Orthorhombic TaW3Mo4 from first principles

The starting structure is that of W (Pm-3n), with 1/2 of the W replaced by Mo and 1/8 of the W replaced by Ta in one ordered arrangement.

Structure relaxed by r2SCAN in our DFT code. Relaxed separately: PBEsol (our DFT code) and the machine-learned potential PET-OMAD-S.

Computing times, on virtual CPUs of a shared AMD EPYC server
Method | k-points | One run
r2SCAN (our DFT code) | 8×8×8 | 2.3 min on 1 CPU
PBEsol (our DFT code) | 8×8×8 | 96 s on 1 CPU
r2SCAN+D3(BJ)-ATM (our DFT code) | 8×8×8 | 90 s on 1 CPU
HSE06 (our DFT code) | 7×7×7 | 53 s on 8 CPUs
HSEsol (our DFT code) | 7×7×7 | 54 s on 8 CPUs
PET-OMAD-S | n/a | under 1 s on 1 CPU
One run is the wall time to compute the 8-atom cell from scratch, at fixed geometry with those k-points, plus any analysis of its bands, orbitals and charges, which differs between methods.

The resistivity is only the part that phonons cause in a perfect, ordered crystal, by the Boltzmann equation with harmonic phonons and no thermal expansion. In tests, half of 74 compounds measured 1.1 to 2 times r2SCAN's value, or 1.2 to 2.1 times PBEsol's, in part from their defects. A quarter measured more, carbides often several times as much, and a few about a third less than was computed. Spin-orbit coupling is left out, and can matter with Ta or W: in tests with Ta, W, Re, Ir and Pt, leaving it out put the resistivity 4 to 36% low. The mean over directions is the inverse of the mean conductivity, and is near a polycrystal's value.

Method | Formation energy (eV/atom) | Volume per atom (Å³) | Resistivity from phonons at 300 K (mean over directions), in μΩ cm | Bulk modulus (GPa)
r2SCAN | 0.080 | 16.25 | 18.8 | n/a
PBEsol | 0.070 | 15.99 | 18.8 | 283
PET-OMAD-S | 0.087 | 15.98 | n/a | 268

It has no band gap in r2SCAN, and the states at the Fermi level are mainly Mo d and W d. It has none in HSE06 or HSEsol either. VdW-DF2 in the program VASP disagrees on the volume per atom, giving 17.46 Å³.

At 0 K, r2SCAN finds no imaginary vibration in a supercell of 64 atoms. In r2SCAN it is unstable against its elements.

Orthorhombic, Pmm2 (No. 25), with a = 5.032 Å, b = 5.078 Å, c = 5.088 Å
Mo 2e (0.250, 0, 0.503), 1a (0, 0, 0.006), 1d (1/2, 1/2, 0.495)
Ta 1b (0, 1/2, 0.749)
W 1b (0, 1/2, 0.248), 2h (1/2, 0.250, 0.997)